Relaxed structures: NiSi2

Films of NiSi2 with (111) faces were cut to different thicknesses. Each has the bulk's composition, and bare surfaces. The in-plane lattice was held at the bulk's, and all atoms relaxed.

The (111) surface of NiSi2 (Fm-3m), 9.3 Å film, relaxed in PBEsol (VASP):
9
Lattice="3.8119 0 0 -1.9059 3.3012 0 0 0 20.7811" pbc="T T F"
Si 0 0 6.634
Ni 0 2.201 7.318
Si 1.906 1.1 8.034
Si 0 2.201 9.613
Ni 1.906 1.1 10.391
Si 0 0 11.168
Si 1.906 1.1 12.747
Ni 0 0 13.463
Si 0 2.201 14.147

The (111) surface of NiSi2 (Fm-3m), 15.6 Å film, relaxed in PBEsol (VASP):
15
Lattice="3.8119 0 0 -1.9059 3.3012 0 0 0 27.006" pbc="T T F"
Si 0 0 6.604
Ni 0 2.201 7.303
Si 1.906 1.1 8.018
Si 0 2.201 9.598
Ni 1.906 1.1 10.376
Si 0 0 11.173
Si 1.906 1.1 12.71
Ni 0 0 13.503
Si 0 2.201 14.296
Si 0 0 15.833
Ni 0 2.201 16.63
Si 1.906 1.1 17.408
Si 0 2.201 18.988
Ni 1.906 1.1 19.703
Si 0 0 20.402

The (111) surface of NiSi2 (Fm-3m), 18.7 Å film, relaxed in PBEsol (VASP):
18
Lattice="3.8119 0 0 -1.9059 3.3012 0 0 0 30.1184" pbc="T T F"
Si 0 0 6.614
Ni 0 2.201 7.328
Si 1.906 1.1 8.03
Si 0 2.201 9.614
Ni 1.906 1.1 10.394
Si 0 0 11.171
Si 1.906 1.1 12.723
Ni 0 0 13.504
Si 0 2.201 14.284
Si 0 0 15.834
Ni 0 2.201 16.615
Si 1.906 1.1 17.396
Si 0 2.201 18.947
Ni 1.906 1.1 19.724
Si 0 0 20.505
Si 1.906 1.1 22.089
Ni 0 0 22.791
Si 0 2.201 23.505
